Crystal record: YCuGa (C2/m)

This crystal was derived from YAgAl (Imm2; itself a constructed crystal) by relaxing it anew from a structure of space group C2/m, then replacing Al by Ga, then replacing Ag by Cu.

Method
The geometry is from r2SCAN (500 eV cutoff) under symmetry constraints. Values from the hybrid HSE06, PBEsol and the hybrid HSE12s+SOC follow a separate relaxation.

Computing times, on virtual CPUs of a shared AMD EPYC server
Method | k-points | One run
r2SCAN | 9×9×7 | 1.9 min on 1 CPU
PBEsol | 9×9×7 | 72 s on 1 CPU
r2SCAN+rVV10 | 9×9×7 | 68 s on 1 CPU
HSE06 | 7×7×6 | 2.3 min on 4 CPUs
HSE12s+SOC | 7×7×6 | 3 min on 16 CPUs
One run is the wall time to compute the 6-atom cell from scratch, at fixed geometry with those k-points, plus any analysis of its bands, orbitals and charges, which differs between methods.

HSE06 tends to make a metal's bands too wide and its moments too large, so a GGA is often nearer to measurement. HSE12s+SOC tends to make a metal's bands too wide and its moments too large, so a GGA is often nearer to measurement. HSE12s is a refit of the screened hybrid HSE06, with more exact exchange of half the range. The density of states is a broadened average over interpolated bands, and can be 20% or more from the value at the Fermi level itself.

Structure
The crystal is monoclinic (C2/m). Its primitive cell in POSCAR format:
YCuGa
1.0
5.0517 -2.1507 -0.079
5.0517 2.1507 -0.079
-4.654 0 5.2749
Ga Y Cu
2 2 2
Direct
0.3337 0.3337 0.8854
0.6663 0.6663 0.1146
0.0375 0.0375 0.2951
0.9625 0.9625 0.7049
0.3329 0.3329 0.2851
0.6671 0.6671 0.7149

Stability
At 0 K, PBEsol finds no imaginary vibration at the zone centre.

Properties
Property | r2SCAN | HSE06 | PBEsol | HSE12s+SOC
Formation energy (eV/atom) | −0.570 | −0.569 | −0.541 | n/a
Volume per atom (Å³) | 18.84 | 19.20 | 18.30 | 19.39
Bulk modulus (GPa) | 87 | 81 | 91 | n/a
Density of states at E_F (states/eV per atom) | 0.46 | 0.40 | 0.53 | 0.43
Shear modulus (GPa) | 51 | 47 | 50 | n/a
Debye temperature from elasticity (K) | 348 | 335 | 344 | n/a
Highest phonon at Γ (cm⁻¹) | n/a | 220 | 221 | n/a

It has no band gap in r2SCAN. It has none in HSE06 or HSE12s+SOC either. The machine-learned potential SevenNet-0 disagrees on the shear modulus, giving 18 GPa.